TiAlTa2C4 (P2/m)

The starting structure is that of TiTaC2 (R-3m), with 1/2 of the Ti replaced by Al in one ordered arrangement.

Method
Structure relaxed by r2SCAN in a DFT program. Relaxed separately: PBEsol and the machine-learned potential PET-MAD-S 1.6.

Computing times, on virtual CPUs of a shared AMD EPYC server
Method | k-points | One run
r2SCAN | 8×12×7 | 68 s on 1 CPU
PBEsol | 8×12×7 | 51 s on 1 CPU
r2SCAN+D3(BJ)+SOC | 8×12×7 | 93 s on 2 CPUs
HSE06 | 7×10×6 | 53 s on 4 CPUs
HSEsol | 7×10×6 | 53 s on 4 CPUs
PET-MAD-S 1.6 | n/a | under 1 s on 1 CPU
PBEsol+DMFT (w2dynamics) | 12×8×8 | not given
One run is the wall time to compute the 8-atom cell from scratch, at fixed geometry with those k-points, plus any analysis of its bands, orbitals and charges, which differs between methods. DMFT's k-points and times are for primitive cells, which can have fewer atoms, and one run covers its bands and all the iterations of its loop.

The formation energy's elemental references include diamond-cubic C. The resistivity is only the part that phonons cause in a perfect, ordered crystal, by the Boltzmann equation with harmonic phonons and no thermal expansion. In tests, half of 74 compounds measured 1.1 to 2 times r2SCAN's value, or 1.2 to 2.1 times PBEsol's, in part from their defects. A quarter measured more, carbides often several times as much, and a few about a third less than was computed. Spin-orbit coupling is left out, and can matter with Ta: in tests with Ta, W, Re, Ir and Pt, leaving it out put the resistivity 4 to 36% low. The mean over directions is the inverse of the mean conductivity, and is near a polycrystal's value.

Structure
The crystal is monoclinic (P2/m). Its primitive cell in fractional coordinates:
a, b, c = 5.36, 3.105, 5.382 Å; α, β, γ = 90°, 109.87°, 90°
C 0.7462 0 0.2494
C 0.2537 0 0.7506
C 0.746 0.5 0.7469
C 0.254 0.5 0.2531
Al 0.5 0 0.5
Ti 0.5 0.5 0
Ta 0 0 0
Ta 0 0.5 0.5

Stability
At 0 K, r2SCAN finds no imaginary vibration in a supercell of 128 atoms.

Properties
Method | Formation energy (eV/atom) | Volume per atom (Å³) | Resistivity from phonons at 300 K (mean over directions), in μΩ cm | Bulk modulus (GPa)
r2SCAN | −0.603 | 10.53 | 18.0 | n/a
PBEsol | −0.504 | 10.37 | 16.5 | 283
PET-MAD-S 1.6 | −0.612 | 10.55 | n/a | 271

It has no band gap in r2SCAN, and the states at the Fermi level are mainly Ta d, C p and Ti d. It has none in HSE06 or HSEsol either. Dynamical mean-field theory (PBEsol+DMFT in w2dynamics; U = 3.7 eV and J = 0.57 eV on Ti d) describes the paramagnet at 600 K. Such results depend on U and J. The paramagnet is a Fermi liquid. It has a mass enhancement of 1.0 and no large unscreened d moment.